Relaxed structures: HfSnSi2O8

Biaxial strain was applied to HfSnSi2O8 in the (110) plane. Positive strain is tensile. The atoms and the rest of the lattice relaxed, so that the only stress is the imposed one.

HfSnSi2O8 (I-4m2), -2% biaxial strain in the (110) plane, relaxed in PBEsol (ABINIT):
{"group": "F222", "cell": {"a": 5.885, "b": 9.066, "c": 9.476}, "sites": [["Hf", "4d", 0.25, 0.25, 0.75], ["O", "16k", 0.0653, 0.1571, 0.159], ["O", "16k", 0.1811, 0.0939, 0.5925], ["Si", "4b", 0, 0, 0.5], ["Si", "4c", 0.25, 0.25, 0.25], ["Sn", "4a", 0, 0, 0]]}

HfSnSi2O8 (I-4m2), -1% biaxial strain in the (110) plane, relaxed in PBEsol (ABINIT):
{"group": "F222", "cell": {"a": 5.945, "b": 9.158, "c": 9.362}, "sites": [["Hf", "4d", 0.25, 0.25, 0.75], ["O", "16k", 0.0653, 0.1578, 0.1586], ["O", "16k", 0.1807, 0.0935, 0.5929], ["Si", "4b", 0, 0, 0.5], ["Si", "4c", 0.25, 0.25, 0.25], ["Sn", "4a", 0, 0, 0]]}

HfSnSi2O8 (I-4m2), +1% biaxial strain in the (110) plane, relaxed in PBEsol (ABINIT):
{"group": "F222", "cell": {"a": 6.065, "b": 9.141, "c": 9.343}, "sites": [["Hf", "4c", 0.25, 0.25, 0.25], ["O", "16k", 0.0654, 0.1581, 0.8413], ["O", "16k", 0.1798, 0.0934, 0.407], ["Si", "4b", 0, 0, 0.5], ["Si", "4d", 0.25, 0.25, 0.75], ["Sn", "4a", 0, 0, 0]]}

HfSnSi2O8 (I-4m2), +2% biaxial strain in the (110) plane, relaxed in PBEsol (ABINIT):
{"group": "F222", "cell": {"a": 6.125, "b": 9.032, "c": 9.436}, "sites": [["Hf", "4c", 0.25, 0.25, 0.25], ["O", "16k", 0.0656, 0.158, 0.841], ["O", "16k", 0.1791, 0.0934, 0.407], ["Si", "4b", 0, 0, 0.5], ["Si", "4d", 0.25, 0.25, 0.75], ["Sn", "4a", 0, 0, 0]]}

HfSnSi2O8 (I-4m2), +2% biaxial strain in the (110) plane, other dimensions held, relaxed in PBEsol (ABINIT):
{"group": "F222", "cell": {"a": 6.125, "b": 9.251, "c": 9.436}, "sites": [["Hf", "4c", 0.25, 0.25, 0.25], ["O", "16k", 0.0651, 0.1589, 0.8406], ["O", "16k", 0.1796, 0.0929, 0.4073], ["Si", "4b", 0, 0, 0.5], ["Si", "4d", 0.25, 0.25, 0.75], ["Sn", "4a", 0, 0, 0]]}
